Relaxed structures: PtCd2

In PtCd2, a fraction x of the Cd atoms was replaced by Ga. Every composition used one cell of 12 atoms with 8 of these sites, and the atoms and the lattice relaxed.

PtCd2 (Fm-3m), relaxed in PBEsol (VASP):
{"group": "Fm-3m", "cell": {"a": 6.339}, "sites": [["Cd", "8c", 0.25, 0.25, 0.25], ["Pt", "4a", 0, 0, 0]]}

PtCdGa (F-43m), relaxed in PBEsol (VASP):
{"group": "F-43m", "cell": {"a": 6.149}, "sites": [["Cd", "4d", 0.25, 0.25, 0.75], ["Ga", "4c", 0.25, 0.25, 0.25], ["Pt", "4a", 0, 0, 0]]}
